Relaxed structures: SnGe2Sb2Te6

Hydrostatic pressure was applied to SnGe2Sb2Te6. The atoms and the lattice relaxed at each pressure.

SnGe2Sb2Te6 (R3m), relaxed in rVV10:
{"group": "R3m", "cell": {"a": 4.358, "c": 65.308}, "sites": [["Ge", "3a", 0, 0, 0.2696], ["Ge", "3a", 0, 0, 0.3554], ["Sb", "3a", 0, 0, 0.0829], ["Sb", "3a", 0, 0, 0.8116], ["Sn", "3a", 0, 0, 0.5425], ["Te", "3a", 0, 0, 0.0007], ["Te", "3a", 0, 0, 0.1718], ["Te", "3a", 0, 0, 0.4478], ["Te", "3a", 0, 0, 0.6243], ["Te", "3a", 0, 0, 0.7233], ["Te", "3a", 0, 0, 0.9012]]}

SnGe2Sb2Te6 (R3m), at 2 GPa, relaxed in r2SCAN+rVV10:
{"group": "R3m", "cell": {"a": 4.207, "c": 62.469}, "sites": [["Ge", "3a", 0, 0, 0.2685], ["Ge", "3a", 0, 0, 0.356], ["Sb", "3a", 0, 0, 0.0824], ["Sb", "3a", 0, 0, 0.8121], ["Sn", "3a", 0, 0, 0.5423], ["Te", "3a", 0, 0, 0.0006], ["Te", "3a", 0, 0, 0.1737], ["Te", "3a", 0, 0, 0.4478], ["Te", "3a", 0, 0, 0.6239], ["Te", "3a", 0, 0, 0.7216], ["Te", "3a", 0, 0, 0.902]]}

SnGe2Sb2Te6 (R3m), at 2 GPa, relaxed in rVV10:
{"group": "R3m", "cell": {"a": 4.303, "c": 63.454}, "sites": [["Ge", "3a", 0, 0, 0.2695], ["Ge", "3a", 0, 0, 0.355], ["Sb", "3a", 0, 0, 0.0823], ["Sb", "3a", 0, 0, 0.812], ["Sn", "3a", 0, 0, 0.5427], ["Te", "3a", 0, 0, 0.1732], ["Te", "3a", 0, 0, 0.4477], ["Te", "3a", 0, 0, 0.6249], ["Te", "3a", 0, 0, 0.7218], ["Te", "3a", 0, 0, 0.9023], ["Te", "3a", 0, 0, 0.9996]]}

SnGe2Sb2Te6 (R3m), at 4 GPa, relaxed in r2SCAN+rVV10:
{"group": "R3m", "cell": {"a": 4.166, "c": 61.251}, "sites": [["Ge", "3a", 0, 0, 0.2687], ["Ge", "3a", 0, 0, 0.3556], ["Sb", "3a", 0, 0, 0.0819], ["Sb", "3a", 0, 0, 0.8123], ["Sn", "3a", 0, 0, 0.5425], ["Te", "3a", 0, 0, 0.1746], ["Te", "3a", 0, 0, 0.4477], ["Te", "3a", 0, 0, 0.6246], ["Te", "3a", 0, 0, 0.7206], ["Te", "3a", 0, 0, 0.9029], ["Te", "3a", 0, 0, 0.9997]]}

SnGe2Sb2Te6 (R3m), at 4 GPa, relaxed in rVV10:
{"group": "R3m", "cell": {"a": 4.254, "c": 62.258}, "sites": [["Ge", "3a", 0, 0, 0.2694], ["Ge", "3a", 0, 0, 0.3549], ["Sb", "3a", 0, 0, 0.0819], ["Sb", "3a", 0, 0, 0.8122], ["Sn", "3a", 0, 0, 0.5428], ["Te", "3a", 0, 0, 0.1741], ["Te", "3a", 0, 0, 0.4476], ["Te", "3a", 0, 0, 0.6252], ["Te", "3a", 0, 0, 0.7208], ["Te", "3a", 0, 0, 0.9031], ["Te", "3a", 0, 0, 0.999]]}

SnGe2Sb2Te6 (R3m), at 6 GPa, relaxed in r2SCAN+rVV10:
{"group": "R3m", "cell": {"a": 4.128, "c": 60.418}, "sites": [["Ge", "3a", 0, 0, 0.2688], ["Ge", "3a", 0, 0, 0.3553], ["Sb", "3a", 0, 0, 0.0816], ["Sb", "3a", 0, 0, 0.8124], ["Sn", "3a", 0, 0, 0.5427], ["Te", "3a", 0, 0, 0.1753], ["Te", "3a", 0, 0, 0.4475], ["Te", "3a", 0, 0, 0.625], ["Te", "3a", 0, 0, 0.7198], ["Te", "3a", 0, 0, 0.9036], ["Te", "3a", 0, 0, 0.9991]]}

SnGe2Sb2Te6 (R3m), at 6 GPa, relaxed in rVV10:
{"group": "R3m", "cell": {"a": 4.209, "c": 61.418}, "sites": [["Ge", "3a", 0, 0, 0.2693], ["Ge", "3a", 0, 0, 0.3548], ["Sb", "3a", 0, 0, 0.0816], ["Sb", "3a", 0, 0, 0.8123], ["Sn", "3a", 0, 0, 0.5429], ["Te", "3a", 0, 0, 0.1748], ["Te", "3a", 0, 0, 0.4476], ["Te", "3a", 0, 0, 0.6255], ["Te", "3a", 0, 0, 0.72], ["Te", "3a", 0, 0, 0.9036], ["Te", "3a", 0, 0, 0.9986]]}
